Cubic ErReAg4 from first principles

This crystal was modelled from ErRePt4 (F-43m; itself made from ErMnNi4 by substitution) by replacing Pt by Ag.

How was it computed?
We optimised the atoms and lattice with plane-wave PBEsol in VASP, keeping the symmetry. We then ran r2SCAN (VASP) and all-electron PBE (FLEUR) on the result. For comparison we relaxed it with the machine-learned potential PET-OMat-S.

Computing times, on virtual CPUs of a shared server
Method | k-points | One run
PBEsol (VASP) | 8×8×8 | not given
PBE (FLEUR) | 8×8×8 | 55 min on 2 CPUs
r2SCAN (VASP) | 8×8×8 | not given
PET-OMat-S | n/a | under 1 s on 1 CPU
One run is the wall time to compute the 6-atom cell from scratch, at fixed geometry with those k-points, plus any analysis of its bands, orbitals and charges, which differs between methods.

A machine-learned potential finds that this structure, once disturbed, distorts and gains at least 61 meV per atom. The density of states is a broadened average over interpolated bands, and can be 20% or more from the value at the Fermi level itself. PBEsol: Without U the 4f levels lie too near the Fermi level. r2SCAN: Without U the 4f levels lie too near the Fermi level. PBE: The open 4f shell is treated as ordinary bands, which puts it at or too near the Fermi level, so gaps aren't realistic. The spins were started parallel, and another order may lie lower.

Where are the atoms?
Cubic, F-43m (No. 216), with a = 7.554 Å
Er 4a (0, 0, 0)
Re 4c (1/4, 1/4, 1/4)
Ag 16e (0.124, 0.124, 0.624)

What does the calculation predict?
Property | Method and value
Formation energy (eV/atom) | PBEsol gives 0.427, PET-OMat-S gives 0.407
Spin moment per atom (μB) | PBEsol gives 0.53, r2SCAN gives 0.92, PBE gives 0.58
Volume per atom (Å³) | PBEsol gives 17.96, PET-OMat-S gives 18.94
Bulk modulus (GPa) | PET-OMat-S gives 101
Density of states at E_F (states/eV per atom) | PBEsol gives 1.43, r2SCAN gives 0.95, PBE gives 3.08

It has no band gap in PBEsol, and the states at the Fermi level are mainly Er f and Re d.

What is known of its stability?
At 0 K, PET-OMat-S finds a vibration that is very soft or unstable. In PBEsol it is unstable against its elements.